Relaxed structures: Ba2CuO3

In Ba2CuO3, one O atom in 15 (next to 2 Cu) was replaced by N, F or S. All runs used one cell of 30 atoms, in which the atoms and the lattice relaxed.

N substituting for O (next to 2 Cu) in Ba2CuO3 (Immm), 1 in 15, relaxed in r2SCAN:
{"group": "C2/m", "cell": {"a": 12.107, "b": 12.983, "c": 8.657, "beta": 130.75}, "sites": [["Ba", "4g", 0, 0.1445, 0], ["Ba", "8j", 0.1005, 0.3535, 0.3992], ["Ba", "8j", 0.2017, 0.145, 0.8031], ["Cu", "2b", 0, 0.5, 0], ["Cu", "4i", 0.0978, 0, 0.399], ["Cu", "4i", 0.1888, 0.5, 0.7829], ["N", "2d", 0, 0.5, 0.5], ["O", "4g", 0, 0.3553, 0], ["O", "4i", 0.0817, 0, 0.8726], ["O", "4i", 0.2237, 0.5, 0.3324], ["O", "8j", 0.098, 0.1459, 0.3993], ["O", "8j", 0.2015, 0.3549, 0.8011]]}

N substituting for O (next to 2 Cu) in Ba2CuO3 (Immm), 1 in 15, relaxed in PBEsol:
{"group": "C2/m", "cell": {"a": 12.012, "b": 12.901, "c": 8.573, "beta": 131.41}, "sites": [["Ba", "4g", 0, 0.1449, 0], ["Ba", "8j", 0.1005, 0.3533, 0.3996], ["Ba", "8j", 0.2013, 0.1454, 0.8024], ["Cu", "2b", 0, 0.5, 0], ["Cu", "4i", 0.0979, 0, 0.3988], ["Cu", "4i", 0.192, 0.5, 0.7879], ["N", "2d", 0, 0.5, 0.5], ["O", "4g", 0, 0.3542, 0], ["O", "4i", 0.0894, 0, 0.884], ["O", "4i", 0.2162, 0.5, 0.3216], ["O", "8j", 0.0983, 0.1469, 0.3991], ["O", "8j", 0.2009, 0.3534, 0.8005]]}

F substituting for O (next to 2 Cu) in Ba2CuO3 (Immm), 1 in 15, relaxed in r2SCAN:
{"group": "C2/m", "cell": {"a": 12.102, "b": 12.899, "c": 8.675, "beta": 129.96}, "sites": [["Ba", "4g", 0, 0.1463, 0], ["Ba", "8j", 0.0989, 0.3543, 0.3971], ["Ba", "8j", 0.2009, 0.1455, 0.7994], ["Cu", "2b", 0, 0.5, 0], ["Cu", "4i", 0.1012, 0, 0.3993], ["Cu", "4i", 0.2185, 0.5, 0.8282], ["F", "2d", 0, 0.5, 0.5], ["O", "4g", 0, 0.354, 0], ["O", "4i", 0.0785, 0, 0.8671], ["O", "4i", 0.2191, 0.5, 0.3335], ["O", "8j", 0.1011, 0.1493, 0.3998], ["O", "8j", 0.2036, 0.3539, 0.8056]]}

F substituting for O (next to 2 Cu) in Ba2CuO3 (Immm), 1 in 15, relaxed in PBEsol:
{"group": "C2/m", "cell": {"a": 11.991, "b": 12.782, "c": 8.592, "beta": 130.09}, "sites": [["Ba", "4g", 0, 0.1463, 0], ["Ba", "8j", 0.0988, 0.3539, 0.3968], ["Ba", "8j", 0.2006, 0.1457, 0.7993], ["Cu", "2b", 0, 0.5, 0], ["Cu", "4i", 0.1026, 0, 0.401], ["Cu", "4i", 0.2185, 0.5, 0.8286], ["F", "2d", 0, 0.5, 0.5], ["O", "4g", 0, 0.3528, 0], ["O", "4i", 0.0799, 0, 0.8694], ["O", "4i", 0.2149, 0.5, 0.3267], ["O", "8j", 0.1021, 0.1501, 0.4011], ["O", "8j", 0.2034, 0.3532, 0.8056]]}

S substituting for O (next to 2 Cu) in Ba2CuO3 (Immm), 1 in 15, relaxed in r2SCAN:
{"group": "C2/m", "cell": {"a": 12.295, "b": 13.146, "c": 8.825, "beta": 131.76}, "sites": [["Ba", "4g", 0, 0.143, 0], ["Ba", "8j", 0.1036, 0.3471, 0.3829], ["Ba", "8j", 0.196, 0.146, 0.7983], ["Cu", "2b", 0, 0.5, 0], ["Cu", "4i", 0.1039, 0, 0.4056], ["Cu", "4i", 0.2157, 0.5, 0.826], ["O", "4g", 0, 0.3535, 0], ["O", "4i", 0.0877, 0, 0.8826], ["O", "4i", 0.2064, 0.5, 0.3038], ["O", "8j", 0.1027, 0.1465, 0.4028], ["O", "8j", 0.2116, 0.3531, 0.8211], ["S", "2d", 0, 0.5, 0.5]]}

S substituting for O (next to 2 Cu) in Ba2CuO3 (Immm), 1 in 15, relaxed in PBEsol:
{"group": "C2/m", "cell": {"a": 12.174, "b": 12.999, "c": 8.739, "beta": 131.68}, "sites": [["Ba", "4g", 0, 0.1433, 0], ["Ba", "8j", 0.1036, 0.3469, 0.3832], ["Ba", "8j", 0.1961, 0.1463, 0.7984], ["Cu", "2b", 0, 0.5, 0], ["Cu", "4i", 0.1041, 0, 0.4059], ["Cu", "4i", 0.2151, 0.5, 0.8252], ["O", "4g", 0, 0.3524, 0], ["O", "4i", 0.0886, 0, 0.8841], ["O", "4i", 0.2044, 0.5, 0.3008], ["O", "8j", 0.1027, 0.1472, 0.403], ["O", "8j", 0.2103, 0.3522, 0.8193], ["S", "2d", 0, 0.5, 0.5]]}
